Monoclinic Y4Ga3Au from first principles

Y4Ga3Au was built from YGa (Cmcm) by replacing 25% of the Ga by Au in an ordered pattern.

PBEsol: plane-wave DFT, gave the structure
HSE06: hybrid DFT, relaxed for itself
PET-OMAD-S: machine-learned potential, relaxed for itself
r2SCAN: meta-GGA DFT, relaxed for itself

Computing times, on virtual CPUs of a shared AMD EPYC server
Method | k-points | One run
PBEsol | 10×10×10 | 2.6 min on 2 CPUs
r2SCAN | 10×10×10 | 2.7 min on 2 CPUs
HSE06 | 8×8×8 | 88 s on 16 CPUs
PET-OMAD-S | n/a | under 1 s on 1 CPU
One run is the wall time to compute the 8-atom cell from scratch, at fixed geometry with those k-points, plus any analysis of its bands, orbitals and charges, which differs between methods.

HSE06 tends to make a metal's bands too wide and its moments too large, so a GGA is often nearer to measurement. The density of states is a broadened average over interpolated bands, and can be 20% or more from the value at the Fermi level itself. The k-mesh alone changes the proportions of a cell here by 0.9%, so axial ratios and single lattice constants are uncertain by about that much.

The crystal is monoclinic (Cm). Its primitive cell in extended XYZ format, in Å:
8
Lattice="2.0127 0 5.4409 4.0413 4.2141 -0.0061 -4.0413 4.2141 0.0061" pbc="T T T"
Au -2.003 5.268 0.883
Ga 2.027 5.268 0.775
Ga 4.027 3.226 4.597
Ga -0.015 3.095 4.603
Y 2.072 1.054 3.887
Y 1.945 5.268 3.909
Y -0.001 7.391 1.555
Y -0.001 3.144 1.555

Property | PBEsol | HSE06 | PET-OMAD-S | r2SCAN
Formation energy (eV/atom) | −0.716 | −0.773 | −0.723 | −0.791
Volume per atom (Å³) | 23.18 | 24.18 | 23.16 | 23.99
Bulk modulus (GPa) | n/a | n/a | 69 | 75
Density of states within 0.4 eV of E_F (states/eV per atom) | 0.92 | 0.63 | n/a | 0.79
Shear modulus (GPa) | n/a | n/a | 28 | 37
Debye temperature from elasticity (K) | n/a | n/a | 239 | 272

It has no band gap in PBEsol, and the states at the Fermi level are mainly Y d and Ga p. It has none in HSE06 either.

At 0 K, r2SCAN finds no imaginary vibration at the zone centre.